Hf2Zr3N5 (C2/m)

The starting structure is that of ZrN (Fm-3m), with 2/5 of the Zr replaced by Hf in one ordered arrangement.

The geometry is from PBEsol (VASP, 520 eV cutoff) under symmetry constraints. Values from the machine-learned potential PET-OMat-S follow a separate relaxation.

Computing times, on virtual CPUs of a shared server
Method | k-points | One run
PBEsol (VASP) | 11×11×11 | 3.8 min on 12 CPUs
PET-OMat-S | n/a | under 1 s on 1 CPU
One run is the wall time to compute the 10-atom cell from scratch, at fixed geometry with those k-points, plus any analysis of its bands, orbitals and charges, which differs between methods.

The density of states is a broadened average over interpolated bands, and can be 20% or more from the value at the Fermi level itself.

Property | PBEsol | PET-OMat-S
Formation energy (eV/atom) | −1.980 | −1.822
Volume per atom (Å³) | 11.62 | 11.95
Bulk modulus (GPa) | n/a | 242
Density of states at E_F (states/eV per atom) | 0.32 | n/a

It has no band gap in PBEsol, and the states at the Fermi level are mainly Zr d and Hf d.

At 0 K, PET-OMat-S finds no imaginary vibration in a supercell of 80 atoms.

{"space_group": "C2/m (No. 12)", "abc_angstrom": [10.619, 3.202, 7.851], "angles": [90, 119.51, 90], "sites": [["N", "4i", 0.3003, 0, 0.192], ["N", "4i", 0.0967, 0, 0.3942], ["N", "2b", 0, 0.5, 0], ["Zr", "2d", 0, 0.5, 0.5], ["Zr", "4i", 0.297, 0, 0.6967], ["Hf", "4i", 0.0985, 0, 0.8991]]}